Relaxed structures: In5P3Sb2

In In5P3Sb2, every In atom was replaced by Al or Ga. Each began in the structure of In5P3Sb2, and the atoms and the lattice relaxed within its symmetry.

In5P3Sb2 (I-4m2), relaxed in r2SCAN (our DFT code):
{"group": "I-4m2", "cell": {"a": 4.366, "c": 30.709}, "sites": [["In", "2b", 0, 0, 0.5], ["In", "4e", 0, 0, 0.1127], ["In", "4e", 0, 0, 0.2956], ["P", "2c", 0, 0.5, 0.25], ["P", "4f", 0, 0.5, 0.6587], ["Sb", "4f", 0, 0.5, 0.0562]]}

In5P3Sb2 (I-4m2), relaxed in PBEsol (our DFT code):
{"group": "I-4m2", "cell": {"a": 4.344, "c": 30.547}, "sites": [["In", "2a", 0, 0, 0], ["In", "4e", 0, 0, 0.2045], ["In", "4e", 0, 0, 0.3872], ["P", "2d", 0, 0.5, 0.75], ["P", "4f", 0, 0.5, 0.1587], ["Sb", "4f", 0, 0.5, 0.5563]]}

In5P3Sb2 (I-4m2), relaxed in BEEF-vdW (VASP):
{"group": "I-4m2", "cell": {"a": 4.432, "c": 31.246}, "sites": [["In", "2b", 0, 0, 0.5], ["In", "4e", 0, 0, 0.1131], ["In", "4e", 0, 0, 0.2954], ["P", "2c", 0, 0.5, 0.25], ["P", "4f", 0, 0.5, 0.659], ["Sb", "4f", 0, 0.5, 0.0565]]}

In5P3Sb2 (I-4m2), relaxed in r2SCAN+D4 (our DFT code):
{"group": "I-4m2", "cell": {"a": 4.351, "c": 30.594}, "sites": [["In", "2a", 0, 0, 0], ["In", "4e", 0, 0, 0.2045], ["In", "4e", 0, 0, 0.3873], ["P", "2d", 0, 0.5, 0.75], ["P", "4f", 0, 0.5, 0.1587], ["Sb", "4f", 0, 0.5, 0.5563]]}

Al5P3Sb2 (I-4m2), relaxed in r2SCAN (our DFT code):
{"group": "I-4m2", "cell": {"a": 4.074, "c": 28.673}, "sites": [["Al", "2a", 0, 0, 0], ["Al", "4e", 0, 0, 0.2049], ["Al", "4e", 0, 0, 0.386], ["P", "2d", 0, 0.5, 0.75], ["P", "4f", 0, 0.5, 0.1596], ["Sb", "4f", 0, 0.5, 0.5569]]}

Al5P3Sb2 (I-4m2), relaxed in PBEsol (our DFT code):
{"group": "I-4m2", "cell": {"a": 4.067, "c": 28.561}, "sites": [["Al", "2b", 0, 0, 0.5], ["Al", "4e", 0, 0, 0.1143], ["Al", "4e", 0, 0, 0.295], ["P", "2c", 0, 0.5, 0.25], ["P", "4f", 0, 0.5, 0.6597], ["Sb", "4f", 0, 0.5, 0.057]]}

Al5P3Sb2 (I-4m2), relaxed in BEEF-vdW (VASP):
{"group": "I-4m2", "cell": {"a": 4.102, "c": 28.922}, "sites": [["Al", "2b", 0, 0, 0.5], ["Al", "4e", 0, 0, 0.1147], ["Al", "4e", 0, 0, 0.2949], ["P", "2c", 0, 0.5, 0.25], ["P", "4f", 0, 0.5, 0.66], ["Sb", "4f", 0, 0.5, 0.0572]]}

Al5P3Sb2 (I-4m2), relaxed in r2SCAN+D4 (our DFT code):
{"group": "I-4m2", "cell": {"a": 4.061, "c": 28.572}, "sites": [["Al", "2a", 0, 0, 0], ["Al", "4e", 0, 0, 0.2049], ["Al", "4e", 0, 0, 0.3859], ["P", "2d", 0, 0.5, 0.75], ["P", "4f", 0, 0.5, 0.1596], ["Sb", "4f", 0, 0.5, 0.557]]}

Ga5P3Sb2 (I-4m2), relaxed in PBEsol (our DFT code):
{"group": "I-4m2", "cell": {"a": 4.04, "c": 28.452}, "sites": [["Ga", "2a", 0, 0, 0], ["Ga", "4e", 0, 0, 0.2045], ["Ga", "4e", 0, 0, 0.3868], ["P", "2d", 0, 0.5, 0.75], ["P", "4f", 0, 0.5, 0.1588], ["Sb", "4f", 0, 0.5, 0.5564]]}

Ga5P3Sb2 (I-4m2), relaxed in BEEF-vdW (VASP):
{"group": "I-4m2", "cell": {"a": 4.11, "c": 29.025}, "sites": [["Ga", "2b", 0, 0, 0.5], ["Ga", "4e", 0, 0, 0.1134], ["Ga", "4e", 0, 0, 0.2953], ["P", "2c", 0, 0.5, 0.25], ["P", "4f", 0, 0.5, 0.6591], ["Sb", "4f", 0, 0.5, 0.0566]]}

Ga5P3Sb2 (I-4m2), relaxed in r2SCAN+D4 (our DFT code):
{"group": "I-4m2", "cell": {"a": 4.034, "c": 28.438}, "sites": [["Ga", "2a", 0, 0, 0], ["Ga", "4e", 0, 0, 0.2045], ["Ga", "4e", 0, 0, 0.3869], ["P", "2d", 0, 0.5, 0.75], ["P", "4f", 0, 0.5, 0.1588], ["Sb", "4f", 0, 0.5, 0.5564]]}

Ga5P3Sb2 (I-4m2), held on the lattice of In5P3Sb2, relaxed in r2SCAN (our DFT code):
{"group": "I-4m2", "cell": {"a": 4.366, "c": 30.708}, "sites": [["Ga", "2b", 0, 0, 0.5], ["Ga", "4e", 0, 0, 0.112], ["Ga", "4e", 0, 0, 0.2957], ["P", "2c", 0, 0.5, 0.25], ["P", "4f", 0, 0.5, 0.6583], ["Sb", "4f", 0, 0.5, 0.0559]]}

Ga5P3Sb2 (I-4m2), held on the lattice of In5P3Sb2, relaxed in PBEsol (our DFT code):
{"group": "I-4m2", "cell": {"a": 4.344, "c": 30.547}, "sites": [["Ga", "2b", 0, 0, 0.5], ["Ga", "4e", 0, 0, 0.1123], ["Ga", "4e", 0, 0, 0.2956], ["P", "2c", 0, 0.5, 0.25], ["P", "4f", 0, 0.5, 0.6584], ["Sb", "4f", 0, 0.5, 0.056]]}

Ga5P3Sb2 (I-4m2), held on the lattice of In5P3Sb2, relaxed in BEEF-vdW (VASP):
{"group": "I-4m2", "cell": {"a": 4.433, "c": 31.25}, "sites": [["Ga", "2a", 0, 0, 0], ["Ga", "4e", 0, 0, 0.2046], ["Ga", "4e", 0, 0, 0.3872], ["P", "2d", 0, 0.5, 0.75], ["P", "4f", 0, 0.5, 0.1588], ["Sb", "4f", 0, 0.5, 0.5563]]}

Ga5P3Sb2 (I-4m2), held on the lattice of In5P3Sb2, relaxed in r2SCAN+D4 (our DFT code):
{"group": "I-4m2", "cell": {"a": 4.352, "c": 30.59}, "sites": [["Ga", "2a", 0, 0, 0], ["Ga", "4e", 0, 0, 0.2043], ["Ga", "4e", 0, 0, 0.3879], ["P", "2d", 0, 0.5, 0.75], ["P", "4f", 0, 0.5, 0.1584], ["Sb", "4f", 0, 0.5, 0.556]]}
